Relaxed structures: Hf3ZrS8

Sheets with different numbers of (0001) layers were taken from layered Hf3ZrS8, stacked as in the bulk. Each sheet stands free in vacuum, and its atoms and in-plane lattice relaxed.

Hf3ZrS8 (R-3m), relaxed in LDA (SIESTA):
{"group": "R-3m", "cell": {"a": 7.15, "c": 17.482}, "sites": [["Hf", "9d", 0, 0.5, 0.5], ["S", "6c", 0, 0, 0.249], ["S", "18h", 0.0031, 0.5015, 0.7506], ["Zr", "3b", 0, 0, 0.5]]}

A sheet of Hf3ZrS8 (R-3m), 1 layer, relaxed in HSE06+D3 (VASP):
12
Lattice="7.2646 0 0 -3.6323 6.2914 0 0 0 15.9064" pbc="T T F"
S 0 2.08 6.516
S 3.632 2.097 6.522
S -1.831 5.251 6.516
S 1.831 5.251 6.516
Hf 1.816 1.049 7.953
Hf 5.448 1.049 7.953
Zr 0 4.194 7.953
Hf 3.632 4.194 7.953
S 0 0 9.385
S 3.632 0.017 9.39
S 1.831 3.137 9.39
S 5.434 3.137 9.39

A sheet of Hf3ZrS8 (R-3m), 1 layer, relaxed in rev-vdW-DF2 (VASP):
12
Lattice="7.2559 0 0 -3.6279 6.2838 0 0 0 15.9064" pbc="T T F"
S 0 2.077 6.5
S 3.628 2.095 6.506
S -1.829 5.245 6.5
S 1.829 5.245 6.5
Hf 1.814 1.047 7.953
Hf 5.442 1.047 7.953
Zr 0 4.189 7.953
Hf 3.628 4.189 7.953
S 0 0 9.401
S 3.628 0.017 9.406
S 1.829 3.133 9.406
S 5.427 3.133 9.406

A sheet of Hf3ZrS8 (R-3m), 1 layer, relaxed in r2SCAN+D3(BJ) (VASP):
12
Lattice="7.2787 0 0 -3.6393 6.3035 0 0 0 15.9064" pbc="T T F"
S 0 2.081 6.516
S 3.639 2.101 6.523
S -1.837 5.263 6.516
S 1.837 5.263 6.516
Hf 1.82 1.051 7.953
Hf 5.459 1.051 7.953
Zr 0 4.202 7.953
Hf 3.639 4.202 7.953
S 0 0 9.383
S 3.639 0.02 9.39
S 1.837 3.142 9.39
S 5.441 3.142 9.39

A sheet of Hf3ZrS8 (R-3m), 1 layer, relaxed in LDA (SIESTA):
12
Lattice="7.1469 0 0 -3.5735 6.1894 0 0 0 15.9064" pbc="T T F"
S 0 2.044 6.508
S 3.573 2.063 6.514
S -1.803 5.167 6.508
S 1.803 5.167 6.508
Hf 1.787 1.032 7.953
Hf 5.36 1.032 7.953
Zr 0 4.126 7.953
Hf 3.573 4.126 7.953
S 0 0 9.392
S 3.573 0.019 9.398
S 1.803 3.085 9.398
S 5.344 3.085 9.398

A sheet of Hf3ZrS8 (R-3m), 2 layers, relaxed in HSE06+D3 (VASP):
24
Lattice="7.2622 0 0 -3.6311 6.2892 0 0 0 21.8913" pbc="T T F"
S 0 2.08 6.431
S 3.631 2.096 6.436
S -1.83 5.249 6.431
S 1.83 5.249 6.431
Hf 1.815 1.048 7.867
Hf 5.447 1.048 7.867
Zr 0 4.193 7.869
Hf 3.631 4.193 7.867
S 0 0 9.297
S 3.631 0.017 9.301
S 1.83 3.136 9.301
S 5.432 3.136 9.301
S 1.83 1.057 12.59
S 5.432 1.057 12.59
S 0 4.193 12.595
S 3.631 4.176 12.59
Zr 0 0 14.023
Hf 3.631 0 14.024
Hf -1.815 3.145 14.024
Hf 1.815 3.145 14.024
S 0 2.113 15.46
S 3.631 2.096 15.455
S -1.801 5.233 15.46
S 1.801 5.233 15.46

A sheet of Hf3ZrS8 (R-3m), 2 layers, relaxed in rev-vdW-DF2 (VASP):
24
Lattice="7.2562 0 0 -3.6281 6.284 0 0 0 21.8913" pbc="T T F"
S 0 2.078 6.501
S 3.628 2.095 6.506
S -1.829 5.245 6.501
S 1.829 5.245 6.501
Hf 1.814 1.047 7.953
Hf 5.442 1.047 7.953
Zr 0 4.189 7.956
Hf 3.628 4.19 7.953
S 0 0 9.402
S 3.628 0.018 9.408
S 1.829 3.133 9.408
S 5.427 3.133 9.408
S 1.829 1.056 12.484
S 5.427 1.056 12.484
S 0 4.189 12.489
S 3.628 4.172 12.484
Zr 0 0 13.935
Hf 3.628 0 13.938
Hf -1.814 3.142 13.938
Hf 1.814 3.142 13.938
S 0 2.112 15.39
S 3.628 2.095 15.385
S -1.799 5.228 15.39
S 1.799 5.228 15.39

A sheet of Hf3ZrS8 (R-3m), 2 layers, relaxed in r2SCAN+D3(BJ) (VASP):
24
Lattice="7.2752 0 0 -3.6376 6.3005 0 0 0 21.8913" pbc="T T F"
S 0 2.081 6.503
S 3.638 2.1 6.509
S -1.836 5.26 6.503
S 1.836 5.26 6.503
Hf 1.819 1.05 7.938
Hf 5.457 1.05 7.938
Zr 0 4.2 7.943
Hf 3.638 4.201 7.938
S 0 0 9.368
S 3.638 0.021 9.375
S 1.837 3.14 9.375
S 5.438 3.14 9.375
S 1.837 1.061 12.517
S 5.438 1.061 12.517
S 0 4.2 12.524
S 3.638 4.179 12.517
Zr 0 0 13.949
Hf 3.638 0 13.953
Hf -1.819 3.15 13.953
Hf 1.819 3.15 13.953
S 0 2.12 15.389
S 3.638 2.1 15.383
S -1.802 5.241 15.389
S 1.802 5.241 15.389

A sheet of Hf3ZrS8 (R-3m), 2 layers, relaxed in LDA (SIESTA):
24
Lattice="7.1482 0 0 -3.5741 6.1905 0 0 0 21.8913" pbc="T T F"
S 0 2.045 6.59
S 3.574 2.064 6.595
S -1.803 5.168 6.59
S 1.803 5.168 6.59
Hf 1.787 1.032 8.032
Hf 5.361 1.032 8.032
Zr 0 4.127 8.037
Hf 3.574 4.127 8.032
S 0 0 9.474
S 3.574 0.02 9.48
S 1.804 3.085 9.48
S 5.344 3.085 9.48
S 1.804 1.042 12.411
S 5.344 1.042 12.411
S 0 4.127 12.417
S 3.574 4.107 12.411
Zr 0 0 13.855
Hf 3.574 0 13.859
Hf -1.787 3.095 13.859
Hf 1.787 3.095 13.859
S 0 2.082 15.302
S 3.574 2.064 15.296
S -1.771 5.15 15.302
S 1.771 5.15 15.302
